Computed properties of Al5PSb3As (Cm)

Al5PSb3As was built from Al5PAs4 (Imm2; itself made from AlAs by substitution) by replacing 75% of the As by Sb in an ordered pattern.

How was it computed?
PBEsol: plane-wave DFT (VASP), gave the structure
PET-OMat-S: machine-learned potential, relaxed for itself

Computing times, on virtual CPUs of a shared server
Method | k-points | One run
PBEsol (VASP) | 6×6×6 | 1.9 min on 1 CPU
PET-OMat-S | n/a | under 1 s on 1 CPU
One run is the wall time to compute the 10-atom cell from scratch, at fixed geometry with those k-points, plus any analysis of its bands, orbitals and charges, which differs between methods.

The formation energy's elemental references include orthorhombic P.

Where are the atoms?
The crystal is monoclinic (Cm). Its primitive cell in JSON:
{"lattice_angstrom": [[-4.1923, 0.0, 0.0], [0.0, -0.0002, -5.9188], [2.0961, -10.4692, -2.9597]], "species": ["Al", "Al", "Al", "Al", "Al", "P", "As", "Sb", "Sb", "Sb"], "fractional": [[0.2004, 0.7813, 0.4008], [0.5965, 0.4231, 0.193], [0.9999, 0.9661, 0.9997], [0.4114, 0.605, 0.8228], [0.7919, 0.2244, 0.5838], [0.5033, 0.7496, 0.0066], [0.695, 0.5576, 0.39], [0.0985, 0.1501, 0.197], [0.9012, 0.3465, 0.8023], [0.302, 0.9464, 0.604]]}

What is known of its stability?
At 0 K, PET-OMat-S finds no imaginary vibration in a supercell of 80 atoms. Its PBEsol energy of mixing from Al5PAs4 and Al5PSb4 in the Imm2 structure is +11 meV/atom.

What does the calculation predict?
Property | PBEsol | PET-OMat-S
Band gap (eV) | 0.72 | n/a
Formation energy (eV/atom) | −0.235 | −0.278
Volume per atom (Å³) | 25.98 | 26.69
Bulk modulus (GPa) | n/a | 57
Harmonic-mean electron mass (m_e) | 0.371 | n/a

In PBEsol the gap is direct; the valence edge is mainly Sb p.